Relaxed structures: MgZnSn2O6

One point defect at a time was put into MgZnSn2O6: Sn vacancy (site 1 of 2); Sn vacancy (site 2 of 2). The perfect cell has 40 atoms. Its lattice was held, and the atoms relaxed.

A neutral Sn vacancy (site 1 of 2) in MgZnSn2O6 (R3), 40-atom cell, spin-polarized, relaxed in PBE (VASP):
{"group": "R3", "cell": {"a": 10.701, "c": 14.305}, "sites": [["Mg", "3a", 0, 0, 0.3378], ["Mg", "9b", 0.0053, 0.5019, 0.357], ["O", "9b", 0.0012, 0.3422, 0.7568], ["O", "9b", 0.0085, 0.6856, 0.5819], ["O", "9b", 0.0145, 0.186, 0.5823], ["O", "9b", 0.0257, 0.8141, 0.076], ["O", "9b", 0.1522, 0.1502, 0.7539], ["O", "9b", 0.1617, 0.0047, 0.2586], ["O", "9b", 0.1694, 0.6852, 0.0868], ["O", "9b", 0.1756, 0.4839, 0.5855], ["Sn", "3a", 0, 0, 0.8512], ["Sn", "9b", 0.0019, 0.5048, 0.1485], ["Sn", "9b", 0.0129, 0.4996, 0.8525], ["Zn", "3a", 0, 0, 0.6318], ["Zn", "9b", 0.0054, 0.5042, 0.6373]]}

A neutral Sn vacancy (site 2 of 2) in MgZnSn2O6 (R3), 40-atom cell, spin-polarized, relaxed in PBE (VASP):
{"group": "R3", "cell": {"a": 10.701, "c": 14.305}, "sites": [["Mg", "3a", 0, 0, 0.3596], ["Mg", "9b", 0.1698, 0.3404, 0.6919], ["O", "9b", 0.001, 0.8384, 0.7396], ["O", "9b", 0.0091, 0.1525, 0.2508], ["O", "9b", 0.015, 0.6808, 0.5795], ["O", "9b", 0.0156, 0.3358, 0.0874], ["O", "9b", 0.0181, 0.1922, 0.5845], ["O", "9b", 0.0183, 0.8375, 0.0855], ["O", "9b", 0.1466, 0.4591, 0.5877], ["O", "9b", 0.1646, 0.6788, 0.0879], ["Sn", "3a", 0, 0, 0.1482], ["Sn", "9b", 0.1671, 0.3357, 0.1831], ["Sn", "9b", 0.1704, 0.825, 0.4784], ["Zn", "3a", 0, 0, 0.6688], ["Zn", "9b", 0.1692, 0.8301, 0.9682]]}
